Relaxed structures: Cd6Se5Te

One point defect at a time was put into Cd6Se5Te: Te interstitial; F interstitial. The perfect cell has 24 atoms. Its lattice was held, and the atoms relaxed.

Cd6Se5Te (Pmm2), relaxed in r2SCAN (our DFT code):
{"group": "Pmm2", "cell": {"a": 4.391, "b": 13.177, "c": 6.188}, "sites": [["Cd", "1b", 0, 0.5, 0.9924], ["Cd", "1c", 0.5, 0, 0.5304], ["Cd", "2g", 0, 0.177, 0.9947], ["Cd", "2h", 0.5, 0.3359, 0.4942], ["Se", "1d", 0.5, 0.5, 0.7476], ["Se", "2g", 0, 0.3384, 0.2502], ["Se", "2h", 0.5, 0.1735, 0.7509], ["Te", "1a", 0, 0, 0.2495]]}

Cd6Se5Te (Pmm2), relaxed in PBEsol (our DFT code):
{"group": "Pmm2", "cell": {"a": 4.352, "b": 13.06, "c": 6.133}, "sites": [["Cd", "1b", 0, 0.5, 0.9925], ["Cd", "1c", 0.5, 0, 0.5298], ["Cd", "2g", 0, 0.1769, 0.9949], ["Cd", "2h", 0.5, 0.3358, 0.4943], ["Se", "1d", 0.5, 0.5, 0.7475], ["Se", "2g", 0, 0.3384, 0.2503], ["Se", "2h", 0.5, 0.1733, 0.751], ["Te", "1a", 0, 0, 0.2494]]}

Cd6Se5Te (Pmm2), relaxed in r2SCAN+SOC (our DFT code):
{"group": "Pmm2", "cell": {"a": 4.39, "b": 13.173, "c": 6.187}, "sites": [["Cd", "1b", 0, 0.5, 0.9924], ["Cd", "1c", 0.5, 0, 0.5304], ["Cd", "2g", 0, 0.1771, 0.9947], ["Cd", "2h", 0.5, 0.3359, 0.4942], ["Se", "1d", 0.5, 0.5, 0.7476], ["Se", "2g", 0, 0.3384, 0.2502], ["Se", "2h", 0.5, 0.1735, 0.7509], ["Te", "1a", 0, 0, 0.2494]]}

Cd6Se5Te (Pmm2), relaxed in optB88-vdW (CP2K):
{"group": "Pmm2", "cell": {"a": 4.454, "b": 13.366, "c": 6.277}, "sites": [["Cd", "1b", 0, 0.5, 0.9922], ["Cd", "1c", 0.5, 0, 0.53], ["Cd", "2g", 0, 0.1773, 0.9949], ["Cd", "2h", 0.5, 0.3358, 0.4943], ["Se", "1d", 0.5, 0.5, 0.7475], ["Se", "2g", 0, 0.3386, 0.2504], ["Se", "2h", 0.5, 0.1735, 0.751], ["Te", "1a", 0, 0, 0.2492]]}

A neutral Te interstitial in Cd6Se5Te (Pmm2), 24-atom cell, relaxed in r2SCAN (our DFT code):
25
Lattice="-4.3912 0 -6.188 4.3912 0 -6.188 0 -13.1766 0" pbc="T T T"
Cd 0.139 -2.219 -12.151
Te 0.076 -12.824 -11.096
Se 0.039 -8.6 -10.933
Se -0.032 -4.515 -10.759
Cd 2.071 -4.561 -9.156
Cd -1.913 -0.002 -9.103
Te 1.275 -1.601 -8.754
Se -2.023 -10.812 -7.881
Se 2.321 -10.598 -7.868
Se -2.239 -6.554 -7.768
Se 2.09 -6.716 -7.68
Se -2.309 -2.252 -7.726
Se 2.204 -3.089 -6.823
Cd 0.149 -10.726 -6.384
Cd -0.097 -6.504 -6.204
Cd -0.326 -2.353 -5.968
Te 0.375 -13.063 -4.859
Se 0.071 -8.684 -4.709
Se -0.175 -4.51 -4.458
Cd -1.834 -12.507 -3.381
Cd -2.157 -8.571 -3.328
Cd 2.27 -8.643 -3.226
Cd 2.139 -4.396 -3.139
Cd 0.157 -10.526 -0.317
Cd -0.072 -6.47 -0.126

A neutral Te interstitial in Cd6Se5Te (Pmm2), 24-atom cell, relaxed in PBEsol (our DFT code):
25
Lattice="-4.3523 0 -6.1333 4.3523 0 -6.1333 0 -13.0603 0" pbc="T T T"
Cd 0.11 -2.157 -12.077
Te 0.101 -12.692 -10.983
Se 0.043 -8.505 -10.836
Se -0.033 -4.437 -10.685
Cd 2.045 -4.519 -9.078
Cd -1.868 -13.059 -9.011
Te 1.211 -1.601 -8.68
Se -2.003 -10.714 -7.806
Se 2.301 -10.538 -7.797
Se -2.224 -6.487 -7.702
Se -2.293 -2.227 -7.664
Se 2.062 -6.665 -7.618
Se 2.168 -3.097 -6.743
Cd 0.145 -10.64 -6.314
Cd -0.102 -6.443 -6.149
Cd -0.337 -2.332 -5.918
Te 0.41 -12.964 -4.82
Se 0.077 -8.607 -4.667
Se -0.175 -4.466 -4.419
Cd -1.78 -12.449 -3.337
Cd -2.131 -8.522 -3.293
Cd 2.256 -8.562 -3.192
Cd 2.124 -4.353 -3.121
Cd 0.154 -10.415 -0.312
Cd -0.082 -6.394 -0.129

A neutral Te interstitial in Cd6Se5Te (Pmm2), 24-atom cell, relaxed in r2SCAN+SOC (our DFT code):
25
Lattice="-4.3896 0 -6.1866 4.3896 0 -6.1866 0 -13.1729 0" pbc="T T T"
Cd 0.137 -2.219 -12.15
Te 0.07 -12.818 -11.1
Se 0.042 -8.597 -10.931
Se -0.031 -4.514 -10.756
Cd 2.069 -4.561 -9.15
Cd -1.914 -0.003 -9.101
Te 1.271 -1.596 -8.756
Se -2.019 -10.81 -7.881
Se 2.321 -10.595 -7.866
Se -2.234 -6.552 -7.765
Se 2.091 -6.716 -7.675
Se -2.308 -2.252 -7.723
Se 2.198 -3.088 -6.822
Cd 0.15 -10.724 -6.382
Cd -0.095 -6.503 -6.199
Cd -0.328 -2.356 -5.964
Te 0.371 -13.061 -4.857
Se 0.073 -8.683 -4.706
Se -0.175 -4.511 -4.453
Cd -1.841 -12.498 -3.387
Cd -2.155 -8.568 -3.326
Cd 2.273 -8.64 -3.225
Cd 2.139 -4.395 -3.137
Cd 0.159 -10.52 -0.321
Cd -0.069 -6.468 -0.126

A neutral Te interstitial in Cd6Se5Te (Pmm2), 24-atom cell, relaxed in optB88-vdW (CP2K):
25
Lattice="-4.4541 0 -6.277 4.4541 0 -6.277 0 -13.3662 0" pbc="T T T"
Cd 0.021 -2.159 -12.447
Te 0.152 -12.974 -11.257
Se 0.071 -8.664 -11.09
Se 0.001 -4.487 -10.95
Cd -2.12 -8.767 -9.556
Cd 2.073 -4.696 -9.256
Cd -1.88 -13.359 -9.25
Te 1.238 -1.616 -8.872
Se -2.059 -10.966 -8.003
Se 2.355 -10.789 -7.971
Se -2.263 -6.636 -7.896
Se -2.382 -2.273 -7.869
Se 2.12 -6.867 -7.757
Se 2.131 -3.183 -6.901
Cd 0.128 -10.89 -6.469
Cd -0.118 -6.595 -6.278
Cd -0.467 -2.419 -5.996
Te 0.446 -13.295 -4.972
Se 0.093 -8.817 -4.777
Se -0.192 -4.592 -4.481
Cd -1.725 -12.772 -3.358
Cd -2.159 -8.738 -3.368
Cd 2.208 -4.459 -3.209
Cd 0.157 -10.615 -0.316
Cd -0.058 -6.498 -0.131

A neutral F interstitial in Cd6Se5Te (Pmm2), 24-atom cell, relaxed in r2SCAN (our DFT code):
{"group": "Amm2", "cell": {"a": 13.177, "b": 8.782, "c": 12.376}, "sites": [["Cd", "2b", 0.5, 0, 0.0196], ["Cd", "2b", 0.5, 0, 0.5201], ["Cd", "4c", 0.1587, 0, 0.5197], ["Cd", "4c", 0.1839, 0, 0.0209], ["Cd", "4d", 0, 0.2225, 0.7326], ["Cd", "8f", 0.339, 0.2441, 0.2721], ["F", "2a", 0, 0, 0.6314], ["Se", "4c", 0.334, 0, 0.3975], ["Se", "4c", 0.3404, 0, 0.8881], ["Se", "4e", 0.5, 0.2487, 0.1423], ["Se", "8f", 0.1812, 0.2486, 0.1389], ["Te", "2a", 0, 0, 0.364], ["Te", "2a", 0, 0, 0.9035]]}

A neutral F interstitial in Cd6Se5Te (Pmm2), 24-atom cell, relaxed in PBEsol (our DFT code):
{"group": "Amm2", "cell": {"a": 13.06, "b": 8.705, "c": 12.267}, "sites": [["Cd", "2b", 0.5, 0, 0.0191], ["Cd", "2b", 0.5, 0, 0.5196], ["Cd", "4c", 0.1599, 0, 0.5193], ["Cd", "4c", 0.1836, 0, 0.0207], ["Cd", "4d", 0, 0.2244, 0.7346], ["Cd", "8f", 0.3389, 0.2442, 0.2716], ["F", "2a", 0, 0, 0.6325], ["Se", "4c", 0.334, 0, 0.3971], ["Se", "4c", 0.3402, 0, 0.8878], ["Se", "4e", 0.5, 0.2488, 0.1419], ["Se", "8f", 0.1806, 0.2486, 0.1389], ["Te", "2a", 0, 0, 0.3654], ["Te", "2a", 0, 0, 0.9035]]}

A neutral F interstitial in Cd6Se5Te (Pmm2), 24-atom cell, relaxed in r2SCAN+SOC (our DFT code):
{"group": "Amm2", "cell": {"a": 13.173, "b": 8.779, "c": 12.373}, "sites": [["Cd", "2b", 0.5, 0, 0.0195], ["Cd", "2b", 0.5, 0, 0.5201], ["Cd", "4c", 0.1585, 0, 0.52], ["Cd", "4c", 0.1839, 0, 0.0209], ["Cd", "4d", 0, 0.2226, 0.7329], ["Cd", "8f", 0.339, 0.244, 0.2721], ["F", "2a", 0, 0, 0.6304], ["Se", "4c", 0.3339, 0, 0.3977], ["Se", "4c", 0.3403, 0, 0.8881], ["Se", "4e", 0.5, 0.2486, 0.1423], ["Se", "8f", 0.1811, 0.2485, 0.139], ["Te", "2a", 0, 0, 0.3637], ["Te", "2a", 0, 0, 0.9032]]}

A neutral F interstitial in Cd6Se5Te (Pmm2), 24-atom cell, relaxed in optB88-vdW (CP2K):
{"group": "Amm2", "cell": {"a": 13.366, "b": 8.908, "c": 12.554}, "sites": [["Cd", "2b", 0.5, 0, 0.0188], ["Cd", "2b", 0.5, 0, 0.5203], ["Cd", "4c", 0.1594, 0, 0.5195], ["Cd", "4c", 0.1842, 0, 0.0207], ["Cd", "4d", 0, 0.2238, 0.7333], ["Cd", "8f", 0.339, 0.2435, 0.2719], ["F", "2a", 0, 0, 0.6314], ["Se", "4c", 0.3339, 0, 0.3979], ["Se", "4c", 0.3404, 0, 0.8875], ["Se", "4e", 0.5, 0.2484, 0.1421], ["Se", "8f", 0.1809, 0.2485, 0.139], ["Te", "2a", 0, 0, 0.3649], ["Te", "2a", 0, 0, 0.9035]]}
